Crystal record: MoW3O8F8 (Imm2)

This crystal was derived from WO2F2 (Cmcm) by replacing 25% of the W by Mo in an ordered pattern.

r2SCAN+rVV10: meta-GGA DFT (VASP), gave the structure
HSE06: hybrid DFT (VASP), at the r2SCAN+rVV10 geometry
rev-vdW-DF2: plane-wave DFT (VASP), relaxed for itself

Computing times, on virtual CPUs of a shared Intel Xeon server
Method | k-points | One run
r2SCAN+rVV10 (VASP) | 4×4×4 | 3.4 min on 12 CPUs
rev-vdW-DF2 (VASP) | 4×4×4 | 3.2 min on 12 CPUs
HSE06 (VASP) | 2×2×2 | 3.8 min on 16 CPUs
One run is the wall time to compute the 20-atom cell from scratch, at fixed geometry with those k-points, plus any analysis of its bands, orbitals and charges, which differs between methods.

Spin-orbit coupling is left out of the properties listed below, though the crystal holds W.

data_MoW3O8F8
_symmetry_space_group_name_H-M 'Imm2'
_symmetry_Int_Tables_number 44
_cell_length_a 5.452
_cell_length_b 16.517
_cell_length_c 5.496
_cell_angle_alpha 90
_cell_angle_beta 90
_cell_angle_gamma 90
loop_
_atom_site_label
_atom_site_fract_x
_atom_site_fract_y
_atom_site_fract_z
O1 0.2507 0 0.4796
O2 0.2473 0 0.981
O3 0.249 0.25 0.0202
F1 0 0.1098 0.2533
F2 0 0.3894 0.2562
F3 0 0.1389 0.7475
F4 0 0.3611 0.7477
Mo1 0 0 0.179
W1 0 0.5 0.1805
W2 0 0.25 0.8144

Mo has 2 F at 1.86 and 4 O at 1.73 to 2.14 Å; W has 2 F at 1.87 and 4 O at 1.75 to 2.15 Å.

Property | r2SCAN+rVV10 | HSE06 | rev-vdW-DF2
Band gap (eV) | 2.92 | 3.92 | 2.48
Formation energy (eV/atom) | −2.578 | n/a | −2.487
Volume per atom (Å³) | 12.37 | n/a | 12.98
Harmonic-mean electron mass (m_e) | n/a | n/a | 0.885

In r2SCAN+rVV10 the gap is indirect; the valence edge is mainly O p; the conduction edge is mainly Mo d, W d and O p.

Its r2SCAN+rVV10 energy of mixing from WO2F2 and MoO2F2 in the Cmcm structure is +4 meV/atom.